CaCuAuSn2 (P-1)

CaCuAuSn2 was built from CaCu2Sn2 (C2/m) by making a 2 + 2 superlattice of Cu and Au (010) planes, then rearranging the Au and Cu atoms into a pattern of space group P-1.

We optimised the atoms and lattice with plane-wave r2SCAN in our DFT code, keeping the symmetry. We then ran the hybrid HSE06 (our DFT code) on the result. For comparison we relaxed it with PBEsol (our DFT code) and the machine-learned potential SevenNet-0.

Computing times, on virtual CPUs of a shared AMD EPYC server
Method | k-points | One run
r2SCAN (our DFT code) | 7×4×3 | 2.1 min on 4 CPUs
r2SCAN (VASP) | 7×4×3 | not given
PBEsol (our DFT code) | 7×4×3 | 2.5 min on 2 CPUs
HSE06 (our DFT code) | 7×4×3 | 2.5 min on 16 CPUs
SevenNet-0 | n/a | under 1 s on 1 CPU
One run is the wall time to compute the 20-atom cell from scratch, at fixed geometry with those k-points, plus any analysis of its bands, orbitals and charges, which differs between methods.

HSE06 tends to make a metal's bands too wide and its moments too large, so a GGA is often nearer to measurement. The density of states is a broadened average over interpolated bands, and can be 20% or more from the value at the Fermi level itself. The k-mesh alone can make changes of about 3% in the density of states, so its trend here is hardly resolved.

Triclinic, P-1 (No. 2), with a = 4.941 Å, b = 8.788 Å, c = 10.574 Å, α = 90.1°, β = 96.8°, γ = 90.5°
Ca 1c (0, 1/2, 0), 1a (0, 0, 0), 2i (0.469, 0.250, 0.5059)
Au 2i (0.408, 0.492, 0.2510), 2i (0.084, 0.759, 0.2525)
Cu 2i (0.391, 0.009, 0.2656), 2i (0.099, 0.243, 0.2337)
Sn 2i (0.068, 0.517, 0.6374), 2i (0.910, 0.020, 0.3613), 2i (0.561, 0.765, 0.1405), 2i (0.577, 0.235, 0.1373)

Method | Formation energy (eV/atom) | Volume per atom (Å³) | Bulk modulus (GPa) | Density of states within 0.4 eV of E_F (states/eV per atom)
r2SCAN | −0.418 | 22.79 | n/a | 0.37
HSE06 | n/a | n/a | n/a | 0.32
PBEsol | −0.434 | 22.28 | n/a | 0.38
SevenNet-0 | −0.420 | 23.28 | 56 | n/a

It has no band gap in r2SCAN. It has none in HSE06 either.

At 0 K, SevenNet-0 finds a vibration that is very soft or unstable.